Computed properties of GaNbSe2Te2 (P-6m2)

GaNbSe2Te2 was derived from InNbSe2Te2 (P-6m2; itself made from WSe2 by substitution) by replacing In by Ga.

VASP relaxed the cell in r2SCAN+D3(BJ), with PBE PAW potentials (Ga_d, Se, Nb_sv, Te), a 450 eV cutoff, Gaussian smearing of 0.1 eV. A copy was also relaxed with rev-vdW-DF2 (VASP).

Computing times, on virtual CPUs of a shared Intel Xeon server
Method | k-points | One run
r2SCAN+D3(BJ) (VASP) | 11×11×3 | not given
r2SCAN+D3(BJ) (GPAW) | 11×11×3 | 2.3 min on 2 CPUs
rev-vdW-DF2 (VASP) | 11×11×3 | not given
SCAN (GPAW) | 11×11×3 | 2.7 min on 2 CPUs
One run is the wall time to compute the 6-atom cell from scratch, at fixed geometry with those k-points, plus any analysis of its bands, orbitals and charges, which differs between methods.

A machine-learned potential finds that this structure, once disturbed, distorts and gains at least 94 meV per atom. The density of states is a broadened average over interpolated bands, and can be 20% or more from the value at the Fermi level itself.

Formation energy (eV/atom): r2SCAN+D3(BJ) gives −0.307, rev-vdW-DF2 gives −0.255
Volume per atom (Å³): r2SCAN+D3(BJ) gives 23.95, rev-vdW-DF2 gives 23.93
Density of states at E_F (states/eV per atom): r2SCAN+D3(BJ) gives 1.10, rev-vdW-DF2 gives 1.13

It has no band gap in r2SCAN+D3(BJ), and the states at the Fermi level are mainly Se p and Nb d.

Hexagonal, P-6m2 (No. 187), with a = 3.654 Å, c = 12.430 Å
Se 2i (2/3, 1/3, 0.1239)
Nb 1f (2/3, 1/3, 1/2)
Ga 1c (1/3, 2/3, 0)
Te 2h (1/3, 2/3, 0.3530)